Monoclinic Sr2Ge3S8 from first principles

Sr2Ge3S8 was built from Sr2Ge3O8 (C2/m) by replacing O by S.

VASP relaxed the cell in HSE06, with PBE PAW potentials (S, Ge_d, Sr_sv), a 520 eV cutoff, Gaussian smearing of 0.1 eV, 25% exact exchange screened at 0.2 1/Å, and energies, forces and stresses corrected to twice the k-points along each axis by r2SCAN's change. That geometry also served for G0W0@HSE06 (VASP). A copy was also relaxed with r2SCAN (VASP).

Computing times, on virtual CPUs of a shared Intel Xeon server
Method | k-points | One run
HSE06 (VASP) | 3×3×3 | 31 min on 16 CPUs
r2SCAN (VASP) | 5×5×6 | 4.3 min on 12 CPUs
LAK (VASP) | 5×5×6 | 6.5 min on 8 CPUs
MGGAC (VASP) | 5×5×6 | 6.3 min on 6 CPUs
B3LYP (VASP) | 3×3×3 | 9.1 min on 16 CPUs
G0W0@HSE06 (VASP) | 2×2×3 | 65 min on 16 CPUs
evGW0@r2SCAN (VASP) | 2×2×3 | 23 min on 16 CPUs
One run is the wall time to compute the 13-atom cell from scratch, at fixed geometry with those k-points, plus any analysis of its bands, orbitals and charges, which differs between methods. Semilocal runs correct the energies, forces and stresses of HSE06 (VASP) for a coarse k-mesh, and a single run's time leaves them out.

A machine-learned potential finds that this structure, once disturbed, distorts and gains at least 129 meV per atom. The G0W0@HSE06 gap is rough, as its basis and k-mesh aren't fully converged. The formation energy's elemental references include the S8 molecule. The HSE06 k-mesh is coarse, which can put its gap about 0.05 eV off.

Monoclinic, C2/m (No. 12), with a = 14.224 Å, b = 7.244 Å, c = 6.148 Å, β = 108.8°
S 4i (0.0985, 0, 0.398), 4i (0.3904, 0, 0.527), 8j (0.4041, 0.272, 0.111)
Ge 2a (0, 0, 0), 4h (0, 0.263, 1/2)
Sr 4i (0.7327, 0, 0.166)

Sr has 6 S at 2.90 to 3.05 Å; Ge has 6 S at 2.35 to 2.56 Å.

Property | HSE06 | G0W0@HSE06 | r2SCAN
Band gap (eV) | 1.48 | 1.98 | 0.78
Formation energy (eV/atom) | −0.780 | n/a | −0.867
Volume per atom (Å³) | 23.07 | n/a | 23.21
Harmonic-mean electron mass (m_e) | n/a | n/a | 0.681

In HSE06 the gap is nearly direct. The self-consistent evGW0@r2SCAN in the program VASP gives a band gap of 1.83 eV. The machine-learned potential MACE-MPA-0 has no result, as it relaxes the crystal to another structure.